Relaxed structures: Sc4AsTeSeS

The Se and As atoms of Sc4AsTeSeS were arranged in different patterns on the sites that they share. All patterns used one cell of 16 atoms with 4 of these sites, and the atoms and the lattice relaxed.

Sc4AsTeSeS (P2/m), relaxed in BEEF-vdW (VASP):
{"group": "P2/m", "cell": {"a": 6.749, "b": 3.888, "c": 6.862, "beta": 109.11}, "sites": [["As", "1a", 0, 0, 0], ["S", "1e", 0.5, 0.5, 0], ["Sc", "2m", 0.2781, 0, 0.7903], ["Sc", "2n", 0.255, 0.5, 0.2223], ["Se", "1g", 0.5, 0, 0.5], ["Te", "1f", 0, 0.5, 0.5]]}

Sc4AsTeSeS (P2/m), relaxed in LDA (our DFT code):
{"group": "P2/m", "cell": {"a": 6.569, "b": 3.772, "c": 6.667, "beta": 109.01}, "sites": [["As", "1a", 0, 0, 0], ["S", "1e", 0.5, 0.5, 0], ["Sc", "2m", 0.2791, 0, 0.7871], ["Sc", "2n", 0.2583, 0.5, 0.2255], ["Se", "1g", 0.5, 0, 0.5], ["Te", "1f", 0, 0.5, 0.5]]}

Sc4AsTeSeS (Imma), Imma order with 100% unlike pairs, relaxed in PBEsol (VASP):
{"group": "Imma", "cell": {"a": 7.622, "b": 10.89, "c": 7.763}, "sites": [["As", "4a", 0, 0, 0], ["S", "4d", 0.25, 0.25, 0.75], ["Sc", "4e", 0, 0.25, 0.5355], ["Sc", "4e", 0, 0.25, 0.9694], ["Sc", "8g", 0.25, 0.0167, 0.75], ["Se", "4b", 0, 0, 0.5], ["Te", "4c", 0.25, 0.25, 0.25]]}

Sc4AsTeSeS (Imma), Imma order with 100% unlike pairs, relaxed in BEEF-vdW (VASP):
{"group": "Imma", "cell": {"a": 7.765, "b": 11.07, "c": 7.881}, "sites": [["As", "4a", 0, 0, 0], ["S", "4c", 0.25, 0.25, 0.25], ["Sc", "4e", 0, 0.25, 0.0314], ["Sc", "4e", 0, 0.25, 0.4629], ["Sc", "8g", 0.25, 0.017, 0.25], ["Se", "4b", 0, 0, 0.5], ["Te", "4d", 0.25, 0.25, 0.75]]}

Sc4AsTeSeS (Imma), Imma order with 100% unlike pairs, relaxed in LDA (our DFT code):
{"group": "Imma", "cell": {"a": 7.536, "b": 10.767, "c": 7.678}, "sites": [["As", "4a", 0, 0, 0], ["S", "4d", 0.25, 0.25, 0.75], ["Sc", "4e", 0, 0.25, 0.5354], ["Sc", "4e", 0, 0.25, 0.9694], ["Sc", "8g", 0.25, 0.0166, 0.75], ["Se", "4b", 0, 0, 0.5], ["Te", "4c", 0.25, 0.25, 0.25]]}

Sc4AsTeSeS (Imma), Imma order with 50% unlike pairs, relaxed in r2SCAN (our DFT code):
{"group": "Imma", "cell": {"a": 7.742, "b": 7.836, "c": 11.026}, "sites": [["As", "4a", 0, 0, 0], ["S", "4d", 0.25, 0.25, 0.75], ["Sc", "8h", 0, 0.0328, 0.7554], ["Sc", "8i", 0.2397, 0.25, 0.984], ["Se", "4b", 0, 0, 0.5], ["Te", "4c", 0.25, 0.25, 0.25]]}

Sc4AsTeSeS (Imma), Imma order with 50% unlike pairs, relaxed in PBEsol (VASP):
{"group": "Imma", "cell": {"a": 7.633, "b": 7.765, "c": 10.9}, "sites": [["As", "4a", 0, 0, 0], ["S", "4c", 0.25, 0.25, 0.25], ["Sc", "8h", 0, 0.033, 0.2459], ["Sc", "8i", 0.2419, 0.25, 0.0165], ["Se", "4b", 0, 0, 0.5], ["Te", "4d", 0.25, 0.25, 0.75]]}

Sc4AsTeSeS (Imma), Imma order with 50% unlike pairs, relaxed in BEEF-vdW (VASP):
{"group": "Imma", "cell": {"a": 7.786, "b": 7.88, "c": 11.087}, "sites": [["As", "4a", 0, 0, 0], ["S", "4d", 0.25, 0.25, 0.75], ["Sc", "8h", 0, 0.0339, 0.7557], ["Sc", "8i", 0.2392, 0.25, 0.9834], ["Se", "4b", 0, 0, 0.5], ["Te", "4c", 0.25, 0.25, 0.25]]}

Sc4AsTeSeS (Imma), Imma order with 50% unlike pairs, relaxed in LDA (our DFT code):
{"group": "Imma", "cell": {"a": 7.546, "b": 7.679, "c": 10.777}, "sites": [["As", "4a", 0, 0, 0], ["S", "4c", 0.25, 0.25, 0.25], ["Sc", "8h", 0, 0.0331, 0.2463], ["Sc", "8i", 0.2427, 0.25, 0.0165], ["Se", "4b", 0, 0, 0.5], ["Te", "4d", 0.25, 0.25, 0.75]]}
